Relaxed structures: Au4In2SnSb

Films of Au4In2SnSb with (100) faces were cut to different thicknesses. Each has the bulk's composition, and bare surfaces. Indices refer to the conventional cell of the ordered crystal (I4/mmm). The in-plane lattice was held at the bulk's, and all atoms relaxed.

Au4In2SnSb (I4/mmm), relaxed in PBEsol:
{"group": "I4/mmm", "cell": {"a": 5.615, "c": 11.387}, "sites": [["Au", "4c", 0, 0.5, 0], ["Au", "4e", 0, 0, 0.2479], ["In", "4d", 0, 0.5, 0.25], ["Sb", "2b", 0, 0, 0.5], ["Sn", "2a", 0, 0, 0]]}

The (100) surface of Au4In2SnSb (I4/mmm), 5.6 Å film, relaxed in r2SCAN:
16
Lattice="5.6581 0 0 0 11.4977 0 0 0 15.8075" pbc="T T F"
Au 0 0 6.414
Au 2.829 2.902 6.441
Au 2.829 8.596 6.441
Sb 2.829 0 6.452
In 0 2.888 6.52
In 0 8.61 6.52
Au 0 5.749 6.609
Sn 2.829 5.749 6.631
Sn 0 0 9.177
Au 2.829 0 9.198
In 2.829 2.861 9.287
In 2.829 8.637 9.287
Au 0 2.847 9.367
Sb 0 5.749 9.355
Au 2.829 5.749 9.394
Au 0 8.651 9.367

The (100) surface of Au4In2SnSb (I4/mmm), 5.6 Å film, relaxed in PBEsol:
16
Lattice="5.6149 0 0 0 11.3872 0 0 0 15.8075" pbc="T T F"
Au 0 0 6.403
Au 2.808 2.868 6.437
Au 2.808 8.519 6.437
Sb 2.808 0 6.467
In 0 2.856 6.541
In 0 8.532 6.541
Au 0 5.694 6.609
Sn 2.808 5.694 6.648
Sn 0 0 9.16
Au 2.808 0 9.198
In 2.808 2.838 9.266
Sb 0 5.694 9.341
In 2.808 8.549 9.266
Au 0 2.826 9.37
Au 2.808 5.694 9.405
Au 0 8.562 9.37

The (100) surface of Au4In2SnSb (I4/mmm), 8.4 Å film, relaxed in r2SCAN:
24
Lattice="5.6581 0 0 0 11.4977 0 0 0 18.615" pbc="T T F"
Au 0 0 6.432
Au 2.829 2.9 6.385
Au 0 5.749 6.428
Au 2.829 8.597 6.385
In 0 2.89 6.48
Sn 2.829 5.749 6.523
In 0 8.607 6.48
Sb 2.829 0 6.596
Sn 0 0 9.308
Au 2.829 0 9.308
Au 0 2.854 9.308
In 2.829 2.891 9.308
Sb 0 5.749 9.308
Au 2.829 5.749 9.308
Au 0 8.644 9.308
In 2.829 8.607 9.308
Sb 2.829 0 12.019
In 0 2.89 12.135
Sn 2.829 5.749 12.092
In 0 8.607 12.135
Au 0 0 12.183
Au 2.829 2.9 12.23
Au 0 5.749 12.187
Au 2.829 8.597 12.23

The (100) surface of Au4In2SnSb (I4/mmm), 8.4 Å film, relaxed in PBEsol:
24
Lattice="5.6149 0 0 0 11.3872 0 0 0 18.615" pbc="T T F"
Au 0 0 6.448
Au 2.808 2.867 6.417
Au 2.808 8.521 6.417
In 0 2.859 6.511
Au 0 5.694 6.454
Sn 2.808 5.694 6.538
In 0 8.528 6.511
Sb 2.808 0 6.614
Sn 0 0 9.308
Au 2.808 0 9.308
Au 0 2.833 9.308
In 2.808 2.86 9.308
Sb 0 5.694 9.308
Au 2.808 5.694 9.308
In 2.808 8.527 9.308
Au 0 8.554 9.308
Sb 2.808 0 12.001
In 0 2.859 12.104
Sn 2.808 5.694 12.077
In 0 8.528 12.104
Au 0 0 12.167
Au 2.808 2.867 12.198
Au 0 5.694 12.161
Au 2.808 8.521 12.198

The (100) surface of Au4In2SnSb (I4/mmm), 11.2 Å film, relaxed in r2SCAN:
32
Lattice="5.6581 0 0 0 11.4977 0 0 0 21.4225" pbc="T T F"
Au 0 0 6.419
Au 0 5.749 6.398
In 0 2.881 6.543
Au 2.829 2.891 6.461
In 0 8.617 6.543
Au 2.829 8.607 6.461
Sb 2.829 0 6.604
Sn 2.829 5.749 6.59
Sn 0 0 9.214
Au 2.829 0 9.319
Au 0 2.841 9.347
In 2.829 2.885 9.257
Sb 0 5.749 9.326
Au 2.829 5.749 9.337
In 2.829 8.613 9.257
Au 0 8.656 9.347
Au 0 0 12.085
Sb 2.829 0 12.097
Au 2.829 2.908 12.076
Au 0 5.749 12.104
Au 2.829 8.59 12.076
In 0 2.864 12.165
Sn 2.829 5.749 12.208
In 0 8.634 12.165
Sn 0 0 14.833
Sb 0 5.749 14.819
In 2.829 2.868 14.879
In 2.829 8.63 14.879
Au 2.829 0 15.024
Au 0 2.858 14.962
Au 2.829 5.749 15.003
Au 0 8.64 14.962

The (100) surface of Au4In2SnSb (I4/mmm), 11.2 Å film, relaxed in PBEsol:
32
Lattice="5.6149 0 0 0 11.3872 0 0 0 21.4225" pbc="T T F"
Au 0 0 6.427
Au 0 5.694 6.448
Au 2.808 2.86 6.482
Au 2.808 8.527 6.482
Sb 2.808 0 6.63
In 0 2.847 6.592
Sn 2.808 5.694 6.635
In 0 8.54 6.592
Sn 0 0 9.208
Au 2.808 0 9.332
In 2.808 2.857 9.253
Sb 0 5.694 9.323
In 2.808 8.53 9.253
Au 0 2.819 9.381
Au 2.808 5.694 9.374
Au 0 8.569 9.381
Au 0 0 12.049
Au 2.808 2.875 12.041
Au 2.808 8.512 12.041
Sb 2.808 0 12.1
Au 0 5.694 12.09
In 0 2.836 12.169
Sn 2.808 5.694 12.215
In 0 8.551 12.169
Sn 0 0 14.788
In 2.808 2.846 14.83
Sb 0 5.694 14.793
In 2.808 8.541 14.83
Au 0 2.833 14.94
Au 0 8.554 14.94
Au 2.808 0 14.975
Au 2.808 5.694 14.996

The (100) surface of Au4In2SnSb (I4/mmm), 14.0 Å film, relaxed in r2SCAN:
40
Lattice="5.6581 0 0 0 11.4977 0 0 0 24.23" pbc="T T F"
Au 0 0 6.427
Au 2.829 2.902 6.424
Au 0 5.749 6.406
Au 2.829 8.596 6.424
Sb 2.829 0 6.544
In 0 2.875 6.55
In 0 8.623 6.55
Sn 2.829 5.749 6.553
Sn 0 0 9.243
Au 2.829 0 9.275
Au 0 2.843 9.343
In 2.829 2.881 9.27
Sb 0 5.749 9.308
Au 2.829 5.749 9.308
In 2.829 8.616 9.27
Au 0 8.654 9.343
Au 0 0 12.115
Sb 2.829 0 12.115
In 0 2.849 12.115
Au 2.829 2.908 12.115
Au 0 5.749 12.115
Sn 2.829 5.749 12.115
In 0 8.648 12.115
Au 2.829 8.59 12.115
Au 0 2.843 14.887
Sb 0 5.749 14.922
Au 2.829 5.749 14.922
Au 0 8.654 14.887
Sn 0 0 14.987
Au 2.829 0 14.955
In 2.829 2.881 14.96
In 2.829 8.616 14.96
Sb 2.829 0 17.686
In 0 2.875 17.68
Sn 2.829 5.749 17.677
In 0 8.623 17.68
Au 0 0 17.803
Au 2.829 2.902 17.806
Au 0 5.749 17.824
Au 2.829 8.596 17.806

The (100) surface of Au4In2SnSb (I4/mmm), 14.0 Å film, relaxed in PBEsol:
40
Lattice="5.6149 0 0 0 11.3872 0 0 0 24.23" pbc="T T F"
Au 0 5.694 6.446
Au 0 0 6.455
Au 2.808 2.868 6.454
Au 2.808 8.519 6.454
Sb 2.808 0 6.593
In 0 2.843 6.59
Sn 2.808 5.694 6.587
In 0 8.544 6.59
Sn 0 0 9.263
Au 2.808 0 9.309
In 2.808 2.852 9.282
Sb 0 5.694 9.306
Au 2.808 5.694 9.334
In 2.808 8.535 9.282
Au 0 2.822 9.367
Au 0 8.566 9.367
Au 0 0 12.115
Sb 2.808 0 12.115
In 0 2.825 12.115
Au 2.808 2.875 12.115
Au 0 5.694 12.115
Sn 2.808 5.694 12.115
Au 2.808 8.513 12.115
In 0 8.563 12.115
Au 2.808 0 14.921
Au 0 2.822 14.863
In 2.808 2.852 14.948
Sb 0 5.694 14.924
Au 2.808 5.694 14.896
In 2.808 8.535 14.948
Au 0 8.566 14.863
Sn 0 0 14.967
Sb 2.808 0 17.638
In 0 2.843 17.64
Sn 2.808 5.694 17.643
In 0 8.544 17.64
Au 0 0 17.775
Au 2.808 2.868 17.776
Au 0 5.694 17.784
Au 2.808 8.519 17.776
